Relaxed structures: SiGe

Films of SiGe with (110) faces were cut to different thicknesses. Hydrogen caps every broken bond. The in-plane lattice was held at the bulk's, and all atoms relaxed.

The (110) surface of SiGe (F-43m), 7.9 Å film, hydrogen-capped, relaxed in PBEsol (GPAW):
12
Lattice="5.5566 0 0 0 3.9291 0 0 0 21.4432" pbc="T T F"
H 2.289 0 6.535
H 4.698 1.965 6.571
Ge 1.377 0 7.807
Si 0.016 1.965 7.801
Si 2.782 0 9.745
Ge 4.17 1.965 9.743
Ge 1.391 0 11.7
Si 0.004 1.965 11.698
Si 2.794 0 13.642
Ge 4.155 1.965 13.636
H 1.92 0 14.872
H 5.067 1.965 14.908
